Relaxed structures: PdSe2

Biaxial strain was applied to PdSe2 in the (111) plane. Positive strain is tensile. The atoms and the rest of the lattice relaxed, so that the only stress is the imposed one.

PdSe2 (Pa-3), -0.5% biaxial strain in the (111) plane, relaxed in PBE (Quantum ESPRESSO):
{"group": "R-3", "cell": {"a": 8.824, "c": 10.921}, "sites": [["Pd", "3b", 0, 0, 0.5], ["Pd", "9d", 0, 0.5, 0.5], ["Se", "6c", 0, 0, 0.1118], ["Se", "18f", 0.0167, 0.2583, 0.3706]]}

PdSe2 (Pa-3), -1% biaxial strain in the (111) plane, relaxed in PBE (Quantum ESPRESSO):
{"group": "R-3", "cell": {"a": 8.78, "c": 10.986}, "sites": [["Pd", "3b", 0, 0, 0.5], ["Pd", "9d", 0, 0.5, 0.5], ["Se", "6c", 0, 0, 0.1115], ["Se", "18f", 0.0162, 0.2579, 0.3704]]}

PdSe2 (Pa-3), -1.5% biaxial strain in the (111) plane, relaxed in PBE (Quantum ESPRESSO):
{"group": "R-3", "cell": {"a": 8.735, "c": 11.052}, "sites": [["Pd", "3b", 0, 0, 0.5], ["Pd", "9d", 0, 0.5, 0.5], ["Se", "6c", 0, 0, 0.1113], ["Se", "18f", 0.0157, 0.2576, 0.3704]]}

PdSe2 (Pa-3), -1.5% biaxial strain in the (111) plane, other dimensions held, relaxed in PBE (Quantum ESPRESSO):
{"group": "R-3", "cell": {"a": 8.735, "c": 10.861}, "sites": [["Pd", "3b", 0, 0, 0.5], ["Pd", "9d", 0, 0.5, 0.5], ["Se", "6c", 0, 0, 0.1125], ["Se", "18f", 0.0154, 0.2576, 0.3707]]}
